Relaxed structures: AgNaSn2Cl6

In AgNaSn2Cl6, every Cl atom was replaced by F, Br or I. Each began in the structure of AgNaSn2Cl6, and the atoms and the lattice relaxed within its symmetry.

AgNaSn2Cl6 (R3), relaxed in HSE06 (our DFT code):
{"group": "R3", "cell": {"a": 7.388, "c": 19.641}, "sites": [["Ag", "3a", 0, 0, 0.9911], ["Cl", "9b", 0.0841, 0.3678, 0.5463], ["Cl", "9b", 0.0857, 0.7172, 0.0438], ["Na", "3a", 0, 0, 0.4829], ["Sn", "3a", 0, 0, 0.2954], ["Sn", "3a", 0, 0, 0.8003]]}

AgNaSn2Cl6 (R3), relaxed in N12-SX (VASP):
{"group": "R3", "cell": {"a": 7.376, "c": 19.473}, "sites": [["Ag", "3a", 0, 0, 0.0008], ["Cl", "9b", 0.0827, 0.3648, 0.5459], ["Cl", "9b", 0.0847, 0.7137, 0.0427], ["Na", "3a", 0, 0, 0.482], ["Sn", "3a", 0, 0, 0.2915], ["Sn", "3a", 0, 0, 0.8]]}

AgNaSn2Cl6 (R3), relaxed in WC (SIESTA):
{"group": "R3", "cell": {"a": 7.163, "c": 17.931}, "sites": [["Ag", "3a", 0, 0, 0.9926], ["Cl", "9b", 0.0556, 0.6924, 0.0486], ["Cl", "9b", 0.0583, 0.3719, 0.5508], ["Na", "3a", 0, 0, 0.488], ["Sn", "3a", 0, 0, 0.2797], ["Sn", "3a", 0, 0, 0.7814]]}

AgNaSn2F6 (R3), relaxed in PBEsol (our DFT code):
{"group": "R3", "cell": {"a": 6.439, "c": 12.671}, "sites": [["Ag", "3a", 0, 0, 0.9557], ["F", "9b", 0.0391, 0.2718, 0.1123], ["F", "9b", 0.0979, 0.6743, 0.303], ["Na", "3a", 0, 0, 0.4909], ["Sn", "3a", 0, 0, 0.2221], ["Sn", "3a", 0, 0, 0.7455]]}

AgNaSn2F6 (R3), relaxed in r2SCAN (our DFT code):
{"group": "R3", "cell": {"a": 6.49, "c": 12.707}, "sites": [["Ag", "3a", 0, 0, 0.9546], ["F", "9b", 0.007, 0.7681, 0.6355], ["F", "9b", 0.0497, 0.2711, 0.115], ["Na", "3a", 0, 0, 0.49], ["Sn", "3a", 0, 0, 0.2216], ["Sn", "3a", 0, 0, 0.7425]]}

AgNaSn2Br6 (R3), relaxed in PBEsol (our DFT code):
{"group": "R3", "cell": {"a": 7.403, "c": 19.707}, "sites": [["Ag", "3a", 0, 0, 0.0163], ["Br", "9b", 0.0101, 0.3008, 0.1165], ["Br", "9b", 0.0166, 0.6441, 0.2854], ["Na", "3a", 0, 0, 0.5175], ["Sn", "3a", 0, 0, 0.2104], ["Sn", "3a", 0, 0, 0.7102]]}

AgNaSn2Br6 (R3), relaxed in r2SCAN (our DFT code):
{"group": "R3", "cell": {"a": 7.594, "c": 20.17}, "sites": [["Ag", "3a", 0, 0, 0.0144], ["Br", "9b", 0.0244, 0.6312, 0.2879], ["Br", "9b", 0.0285, 0.3944, 0.7849], ["Na", "3a", 0, 0, 0.5196], ["Sn", "3a", 0, 0, 0.202], ["Sn", "3a", 0, 0, 0.7057]]}

AgNaSn2I6 (R3), relaxed in PBEsol (our DFT code):
{"group": "R3", "cell": {"a": 7.738, "c": 21.465}, "sites": [["Ag", "3a", 0, 0, 0.0262], ["I", "9b", 0.0022, 0.3094, 0.1141], ["I", "9b", 0.0185, 0.6838, 0.6179], ["Na", "3a", 0, 0, 0.5236], ["Sn", "3a", 0, 0, 0.2086], ["Sn", "3a", 0, 0, 0.7055]]}

AgNaSn2I6 (R3), relaxed in r2SCAN (our DFT code):
{"group": "R3", "cell": {"a": 7.888, "c": 21.794}, "sites": [["Ag", "3a", 0, 0, 0.9775], ["I", "9b", 0.0229, 0.6828, 0.0476], ["I", "9b", 0.0285, 0.3558, 0.5506], ["Na", "3a", 0, 0, 0.4765], ["Sn", "3a", 0, 0, 0.2957], ["Sn", "3a", 0, 0, 0.7955]]}

AgNaSn2I6 (R3), relaxed in WC (SIESTA):
{"group": "R3", "cell": {"a": 7.778, "c": 21.055}, "sites": [["Ag", "3a", 0, 0, 0.0273], ["I", "9b", 0.009, 0.3108, 0.1136], ["I", "9b", 0.0278, 0.6917, 0.6163], ["Na", "3a", 0, 0, 0.523], ["Sn", "3a", 0, 0, 0.2123], ["Sn", "3a", 0, 0, 0.7078]]}

AgNaSn2Br6 (R3), held on the lattice of AgNaSn2Cl6, relaxed in HSE06 (our DFT code):
{"group": "R3", "cell": {"a": 7.386, "c": 19.6}, "sites": [["Ag", "3a", 0, 0, 0.987], ["Br", "9b", 0.0421, 0.6857, 0.0479], ["Br", "9b", 0.0444, 0.3584, 0.5497], ["Na", "3a", 0, 0, 0.481], ["Sn", "3a", 0, 0, 0.2881], ["Sn", "3a", 0, 0, 0.7911]]}

AgNaSn2Br6 (R3), held on the lattice of AgNaSn2Cl6, relaxed in PBEsol (our DFT code):
{"group": "R3", "cell": {"a": 7.175, "c": 18.425}, "sites": [["Ag", "3a", 0, 0, 0.0179], ["Br", "9b", 0.0123, 0.641, 0.2824], ["Br", "9b", 0.0144, 0.3749, 0.7805], ["Na", "3a", 0, 0, 0.5211], ["Sn", "3a", 0, 0, 0.2151], ["Sn", "3a", 0, 0, 0.7173]]}

AgNaSn2Br6 (R3), held on the lattice of AgNaSn2Cl6, relaxed in r2SCAN (our DFT code):
{"group": "R3", "cell": {"a": 7.354, "c": 18.923}, "sites": [["Ag", "3a", 0, 0, 0.0141], ["Br", "9b", 0.0201, 0.6444, 0.2838], ["Br", "9b", 0.0204, 0.378, 0.7822], ["Na", "3a", 0, 0, 0.5191], ["Sn", "3a", 0, 0, 0.2129], ["Sn", "3a", 0, 0, 0.7158]]}
